Relaxed structures: Al3B2P5

In Al3B2P5, a fraction x of the B atoms was replaced by Ga. Every composition used one cell of 10 atoms with 2 of these sites, and the atoms and the lattice relaxed.

Al3B2P5 (Imm2), relaxed in r2SCAN (VASP):
{"group": "Imm2", "cell": {"a": 3.57, "b": 18.377, "c": 5.072}, "sites": [["Al", "2b", 0, 0.5, 0.9964], ["Al", "4d", 0, 0.1121, 0.0013], ["B", "4d", 0, 0.2913, 0.0145], ["P", "2a", 0, 0, 0.2125], ["P", "4d", 0, 0.2128, 0.2912], ["P", "4d", 0, 0.3851, 0.2135]]}

Al3B2P5 (Imm2), relaxed in PBEsol (VASP):
{"group": "Imm2", "cell": {"a": 3.548, "b": 18.386, "c": 5.057}, "sites": [["Al", "2b", 0, 0.5, 0.0017], ["Al", "4d", 0, 0.113, 0.9971], ["B", "4d", 0, 0.2907, 0.9863], ["P", "2a", 0, 0, 0.7908], ["P", "4d", 0, 0.2137, 0.706], ["P", "4d", 0, 0.3843, 0.7893]]}

Al3GaBP5 (Cm), relaxed in PBEsol (VASP):
{"group": "Cm", "cell": {"a": 19.48, "b": 3.701, "c": 5.299, "beta": 105.72}, "sites": [["Al", "2a", 0.0059, 0.5, 0.5092], ["Al", "2a", 0.1078, 0, 0.1034], ["Al", "2a", 0.3937, 0.5, 0.8982], ["B", "2a", 0.2007, 0.5, 0.6864], ["Ga", "2a", 0.2916, 0, 0.2881], ["P", "2a", 0.0002, 0, 0.7698], ["P", "2a", 0.1143, 0.5, 0.3832], ["P", "2a", 0.2003, 0, 0.8898], ["P", "2a", 0.2864, 0.5, 0.5532], ["P", "2a", 0.3991, 0, 0.1688]]}

Al3Ga2P5 (Imm2), relaxed in r2SCAN (VASP):
{"group": "Imm2", "cell": {"a": 3.865, "b": 19.32, "c": 5.463}, "sites": [["Al", "2a", 0, 0, 0.9998], ["Al", "4d", 0, 0.3998, 0.9997], ["Ga", "4d", 0, 0.2003, 0.0001], ["P", "2b", 0, 0.5, 0.2497], ["P", "4d", 0, 0.1001, 0.2501], ["P", "4d", 0, 0.3, 0.2503]]}

Al3Ga2P5 (Imm2), relaxed in PBEsol (VASP):
{"group": "Imm2", "cell": {"a": 3.861, "b": 19.299, "c": 5.457}, "sites": [["Al", "2a", 0, 0, 0.0001], ["Al", "4d", 0, 0.3996, 0.0003], ["Ga", "4d", 0, 0.2004, 0.9999], ["P", "2b", 0, 0.5, 0.7508], ["P", "4d", 0, 0.1004, 0.7506], ["P", "4d", 0, 0.2997, 0.7488]]}
